Relaxed structures: CrSb2

In CrSb2, every Cr atom was replaced by Mo or W. Each began in the structure of CrSb2, and the atoms and the lattice relaxed within its symmetry.

CrSb2 (Pnn2), spin-polarized, relaxed in r2SCAN+rVV10 (VASP):
{"group": "Pnn2", "cell": {"a": 6.041, "b": 6.926, "c": 3.321}, "sites": [["Cr", "2a", 0, 0, 0.9982], ["Sb", "4c", 0.1779, 0.3643, 0.0009]]}

WSb2 (Pnnm), unstable to distortion according to a learned potential, relaxed in r2SCAN+rVV10 (VASP):
{"group": "Pnnm", "cell": {"a": 6.456, "b": 7.022, "c": 3.006}, "sites": [["Sb", "4g", 0.1745, 0.358, 0], ["W", "2a", 0, 0, 0]]}

MoSb2 (Pnnm), held on the lattice of CrSb2, relaxed in PBEsol (VASP):
{"group": "Pnnm", "cell": {"a": 5.947, "b": 6.802, "c": 3.252}, "sites": [["Mo", "2b", 0, 0, 0.5], ["Sb", "4g", 0.1916, 0.3539, 0.5]]}
